Crystal record: Mn2Ga2Ge (P-4c2)

The starting structure is that of Ru2Ge3 (P-4c2), with Ru replaced by Mn, and the Ge on one of its sites replaced by Ga.

VASP relaxed the atoms and the lattice in PBE, with PBE PAW potentials (Mn_pv, Ga_d, Ge_d), a 520 eV cutoff, Gaussian smearing of 0.1 eV and 5×5×3 k-points along the computed cell's own vectors. The spins are collinear and spin–orbit coupling is left out, so no moment has an orbital part. An atom's moment is the part within a sphere round it, so the atoms' moments needn't add up to the cell's. In a test, such moments on V to Ni lay typically 0.2 to 0.4 μB from measured ordered moments. In a test, a search of spin orders like the one below ended with antiparallel spins for three in four known antiferromagnets, and with parallel ones for seven in eight ferromagnets.

Computing times, on virtual CPUs of a shared Intel Xeon server
Method | k-points | Work | Runs | Total CPU time
PBE (VASP) | 5×5×3 | 1 cell of 20 atoms, relaxed | 7 | 8.8 h
A total includes any relaxation, mostly from another method's geometry, and further runs for band edges, spin states, other properties or references, whose cells and meshes can differ.

A machine-learned potential finds that the relaxed structure, once disturbed, distorts and gains about 55 meV per atom or more. The PBE formation energy is against the pure elements, each relaxed by the same method, and has no fitted corrections. In a test on known compounds, such values lay typically 0.05 eV per atom from measured enthalpies, and over 0.18 in one case of ten.

The crystal is tetragonal, P-4c2 (No. 116), with a = 5.877 Å, c = 8.753 Å. These and the sites are of the conventional cell, and the computed one has 20 atoms.

Element | Site | Position | Spin moment in PBE (μB)
Mn | 4i | 1/2, 0, 0.1454 | 2.31
Mn | 2c | 0, 0, 0 | 1.01
Mn | 2b | 1/2, 1/2, 1/4 | 2.61
Ga | 8j | 0.2148, 0.3310, 0.0825 | −0.08
Ge | 4f | 0.1706, 0.1706, 3/4 | −0.11

Property | Method and value
Net spin moment of the 20-atom cell | PBE gives 15.47 μB
Formation energy | PBE gives 0.085 eV/atom
Volume | PBE gives 15.12 Å³ per atom

In PBE the state given has parallel spins, and no gap or one of under 0.1 eV. Its spins started with sizes of 4 μB on Mn. The crystal was first relaxed from a start with parallel spins, and two other patterns of signs were then tried at that geometry. The first state is the one given. The nearest other had parallel spins, with a net moment of 15.40 μB for this cell, and lay within 1 meV per atom of Mn of it, above or below. So small a difference leaves the true order open. The relaxation kept the symmetry of the atoms and their starting spins. Any distortions of under 0.02 Å were then averaged out.

As the formation energy is positive, the crystal is unstable against its elements in this method.